Relaxed structures: Ta2GaC

Films of Ta2GaC with (10-10) faces were cut to different thicknesses. Each has the bulk's composition, and bare surfaces. Indices refer to the conventional cell of the ordered crystal (P63/mmc). The in-plane lattice was held at the bulk's, and all atoms relaxed.

Ta2GaC (P63/mmc), relaxed in PBEsol (GPAW):
{"group": "P6_3/mmc", "cell": {"a": 3.096, "c": 13.532}, "sites": [["C", "2a", 0, 0, 0], ["Ga", "2c", "1/3", "2/3", 0.25], ["Ta", "4f", "1/3", "2/3", 0.5906]]}

The (10-10) surface of Ta2GaC (P63/mmc), 5.4 Å film, relaxed in PBEsol (GPAW):
16
Lattice="3.0956 0 0 0 13.5324 0 0 0 17.4697" pbc="T T F"
Ga 0 3.383 5.97
Ta 0 8.662 7.128
Ta 0 11.637 7.128
C 1.548 7.227 7.365
C 1.548 13.072 7.365
Ta 0 0.961 7.873
Ta 0 5.805 7.873
Ga 1.548 3.383 8.185
Ga 0 10.149 9.285
Ta 1.548 7.727 9.596
Ta 1.548 12.571 9.596
C 0 0.461 10.104
C 0 6.306 10.104
Ta 1.548 1.896 10.342
Ta 1.548 4.871 10.342
Ga 1.548 10.149 11.5

The (10-10) surface of Ta2GaC (P63/mmc), 8.0 Å film, relaxed in PBEsol (GPAW):
24
Lattice="3.0956 0 0 0 13.5324 0 0 0 20.1516" pbc="T T F"
Ga 0 3.383 6.594
Ta 0 8.48 6.823
Ta 0 11.819 6.823
C 1.548 7.086 7.268
C 1.548 13.213 7.268
Ta 0 0.962 8.07
Ta 0 5.804 8.07
Ga 0 10.149 8.788
Ga 1.548 3.383 8.905
Ta 1.548 8.025 9.36
Ta 1.548 12.273 9.36
C 0 0 10.076
C 0 6.766 10.076
Ta 1.548 1.259 10.791
Ta 1.548 5.507 10.791
Ga 1.548 10.149 11.247
Ga 0 3.383 11.364
Ta 0 7.728 12.081
Ta 0 12.57 12.081
C 1.548 0.32 12.884
C 1.548 6.447 12.884
Ta 0 1.714 13.329
Ta 0 5.053 13.329
Ga 0 10.149 13.558

The (10-10) surface of Ta2GaC (P63/mmc), 10.7 Å film, relaxed in PBEsol (GPAW):
32
Lattice="3.0956 0 0 0 13.5324 0 0 0 22.8334" pbc="T T F"
Ga 0 3.383 6.671
Ta 0 8.284 6.737
Ta 0 12.015 6.737
C 1.548 6.931 7.25
C 1.548 13.367 7.25
Ta 0 1.05 8.155
Ta 0 5.716 8.155
Ga 0 10.149 8.54
Ga 1.548 3.383 9.063
Ta 1.548 8.013 9.258
Ta 1.548 12.286 9.258
C 0 6.774 10.084
C 0 13.524 10.084
Ta 1.548 1.22 10.914
Ta 1.548 5.546 10.914
Ga 1.548 10.149 11.039
Ga 0 3.383 11.795
Ta 0 7.986 11.919
Ta 0 12.313 11.919
C 1.548 0.008 12.749
C 1.548 6.758 12.749
Ta 0 1.247 13.575
Ta 0 5.519 13.575
Ga 0 10.149 13.77
Ga 1.548 3.383 14.294
Ta 1.548 7.816 14.679
Ta 1.548 12.483 14.679
C 0 0.165 15.584
C 0 6.601 15.584
Ta 1.548 1.518 16.096
Ta 1.548 5.249 16.096
Ga 1.548 10.149 16.162

The (10-10) surface of Ta2GaC (P63/mmc), 13.4 Å film, relaxed in PBEsol (GPAW):
40
Lattice="3.0956 0 0 0 13.5324 0 0 0 25.5153" pbc="T T F"
Ga 0 3.383 6.641
Ta 0 8.263 6.738
Ta 0 12.036 6.738
C 1.548 6.915 7.25
C 1.548 13.383 7.25
Ta 0 1.066 8.152
Ta 0 5.7 8.152
Ga 0 10.149 8.533
Ga 1.548 3.383 9.057
Ta 1.548 7.992 9.264
Ta 1.548 12.307 9.264
C 0 0.043 10.073
C 0 6.723 10.073
Ta 1.548 1.252 10.956
Ta 1.548 5.515 10.956
Ga 1.548 10.149 11.022
Ga 0 3.383 11.877
Ta 0 7.97 11.873
Ta 0 12.328 11.873
C 1.548 0 12.758
C 1.548 6.766 12.758
Ta 0 1.204 13.643
Ta 0 5.562 13.643
Ga 0 10.149 13.639
Ga 1.548 3.383 14.493
Ta 1.548 8.018 14.56
Ta 1.548 12.281 14.56
C 0 6.809 15.442
C 0 13.49 15.442
Ta 1.548 1.225 16.252
Ta 1.548 5.541 16.252
Ga 1.548 10.149 16.458
Ga 0 3.383 16.983
Ta 0 7.833 17.363
Ta 0 12.466 17.363
C 1.548 0.149 18.266
C 1.548 6.617 18.266
Ta 0 1.497 18.777
Ta 0 5.269 18.777
Ga 0 10.149 18.874
